Relaxed structures: Al3In

One point defect at a time was put into Al3In: Al vacancy (site 1 of 2); In vacancy; C interstitial. The perfect cell has 36 atoms. Its lattice was held, and the atoms relaxed.

Al3In (I4/mmm), relaxed in r2SCAN:
{"group": "I4/mmm", "cell": {"a": 4.149, "c": 8.562}, "sites": [["Al", "2b", 0, 0, 0.5], ["Al", "4d", 0, 0.5, 0.25], ["In", "2a", 0, 0, 0]]}

A neutral Al vacancy (site 1 of 2) in Al3In (I4/mmm), 36-atom cell, relaxed in PBEsol:
{"group": "I-4m2", "cell": {"a": 12.346, "c": 8.818}, "sites": [["Al", "2b", 0, 0, 0.5], ["Al", "2d", 0, 0.5, 0.75], ["Al", "8g", 0.165, 0.165, 0.5], ["Al", "8g", 0.1696, 0.1696, 0], ["Al", "8h", 0.1663, 0.3337, 0.25], ["Al", "8i", 0, 0.169, 0.7413], ["Al", "8i", 0, 0.3285, 0.4907], ["Al", "8i", 0, 0.3369, 0.9974], ["In", "2c", 0, 0.5, 0.25], ["In", "8h", 0.1654, 0.3346, 0.75], ["In", "8i", 0, 0.159, 0.2271]]}

A neutral Al vacancy (site 1 of 2) in Al3In (I4/mmm), 36-atom cell, relaxed in r2SCAN:
{"group": "I-4m2", "cell": {"a": 12.448, "c": 8.562}, "sites": [["Al", "2b", 0, 0, 0.5], ["Al", "2d", 0, 0.5, 0.75], ["Al", "8g", 0.1643, 0.1643, 0.5], ["Al", "8g", 0.1708, 0.1708, 0], ["Al", "8h", 0.1665, 0.3335, 0.25], ["Al", "8i", 0, 0.1687, 0.741], ["Al", "8i", 0, 0.3272, 0.4902], ["Al", "8i", 0, 0.3361, 0.998], ["In", "2c", 0, 0.5, 0.25], ["In", "8h", 0.1652, 0.3348, 0.75], ["In", "8i", 0, 0.1575, 0.228]]}

A neutral In vacancy in Al3In (I4/mmm), 36-atom cell, relaxed in PBEsol:
{"group": "I4/mmm", "cell": {"a": 12.346, "c": 8.818}, "sites": [["Al", "2b", 0, 0, 0.5], ["Al", "4d", 0, 0.5, 0.25], ["Al", "8h", 0.1543, 0.1543, 0], ["Al", "8j", 0, 0.3309, 0.5], ["Al", "16k", 0.1658, 0.3342, 0.25], ["Al", "16n", 0, 0.1622, 0.2443], ["In", "8h", 0.1709, 0.1709, 0.5], ["In", "8i", 0, 0.3347, 0]]}

A neutral In vacancy in Al3In (I4/mmm), 36-atom cell, relaxed in r2SCAN:
{"group": "I4/mmm", "cell": {"a": 12.448, "c": 8.562}, "sites": [["Al", "2a", 0, 0, 0], ["Al", "4d", 0, 0.5, 0.25], ["Al", "8h", 0.1587, 0.1587, 0.5], ["Al", "8i", 0, 0.3306, 0], ["Al", "16k", 0.1662, 0.3338, 0.25], ["Al", "16n", 0, 0.1601, 0.2583], ["In", "8h", 0.1684, 0.1684, 0], ["In", "8j", 0, 0.3343, 0.5]]}

A neutral C interstitial in Al3In (I4/mmm), 36-atom cell, relaxed in PBEsol:
{"group": "I4mm", "cell": {"a": 12.346, "c": 8.818}, "sites": [["Al", "2a", 0, 0, 0.3676], ["Al", "4b", 0, 0.5, 0.163], ["Al", "8c", 0.1638, 0.1638, 0.9095], ["Al", "8d", 0, 0.1614, 0.6674], ["Al", "8d", 0, 0.1775, 0.1654], ["Al", "8d", 0, 0.3314, 0.417], ["Al", "16e", 0.1634, 0.3309, 0.6596], ["C", "2a", 0, 0, 0.5954], ["In", "2a", 0, 0, 0.9471], ["In", "8c", 0.1709, 0.1709, 0.4063], ["In", "8d", 0, 0.3362, 0.9103]]}

A neutral C interstitial in Al3In (I4/mmm), 36-atom cell, relaxed in r2SCAN:
{"group": "I4mm", "cell": {"a": 12.448, "c": 8.562}, "sites": [["Al", "2a", 0, 0, 0.8084], ["Al", "4b", 0, 0.5, 0.006], ["Al", "8c", 0.1636, 0.1636, 0.2549], ["Al", "8d", 0, 0.159, 0.4973], ["Al", "8d", 0, 0.1805, 0.0003], ["Al", "8d", 0, 0.3313, 0.7496], ["Al", "16e", 0.1638, 0.3309, 0.5075], ["C", "2a", 0, 0, 0.5752], ["In", "2a", 0, 0, 0.2131], ["In", "8c", 0.1711, 0.1711, 0.7598], ["In", "8d", 0, 0.3358, 0.2585]]}
